Crystal record: LaNaSeTe (R-3m)

This crystal was built from LaAgSeTe (R-3m) by replacing Ag by Na.

The geometry is from r2SCAN (500 eV cutoff) under symmetry constraints. Values from the hybrid HSE06, PBEsol and the machine-learned potential SevenNet-l3i5 follow a separate relaxation.

Computing times, on virtual CPUs of a shared AMD EPYC server
Method | k-points | One run
r2SCAN | 9×9×9 | 2.7 min on 1 CPU
PBEsol | 9×9×9 | 74 s on 1 CPU
HSE06 | 9×9×9 | 65 s on 16 CPUs
SevenNet-l3i5 | n/a | under 1 s on 1 CPU
One run is the wall time to compute the 8-atom cell from scratch, at fixed geometry with those k-points, plus any analysis of its bands, orbitals and charges, which differs between methods.

Spin-orbit coupling is left out of the properties listed below, though the crystal holds Te.

The crystal is trigonal (R-3m). Its primitive cell in extended XYZ format, in Å:
8
Lattice="-2.4846 4.3035 0 2.4846 4.3035 0 -2.4846 -1.4345 -12.0689" pbc="T T T"
Se 0 2.869 -1.126
Se -2.485 4.304 -10.943
Na 0 2.869 -4.968
Na -2.485 4.304 -7.101
Te 0 2.869 -8.161
Te -2.485 4.304 -3.908
La -2.485 1.435 -10.175
La 0 5.738 -1.894

Na has 4 Te at 3.06 to 3.19 Å; La has 4 Se at 2.97 to 3.02 and 3 Te at 3.51 Å.

Property | r2SCAN | HSE06 | PBEsol | SevenNet-l3i5
Band gap (eV) | 2.46 | 2.93 | 2.16 | n/a
Formation energy (eV/atom) | −1.786 | −1.734 | −1.497 | −1.544
Volume per atom (Å³) | 32.26 | 32.11 | 31.08 | 32.58
Bulk modulus (GPa) | n/a | n/a | n/a | 35
Harmonic-mean electron mass (m_e) | 1.638 | 1.201 | 1.602 | n/a
Harmonic-mean hole mass (m_e) | 1.41 | 1.29 | 1.45 | n/a
Highest TO phonon at Γ (cm⁻¹) | 185 | n/a | 184 | 171

In r2SCAN the gap is indirect; the valence edge is mainly Te p and Se p; the conduction edge is mainly La d and La f.

At 0 K, r2SCAN finds no imaginary vibration at the zone centre.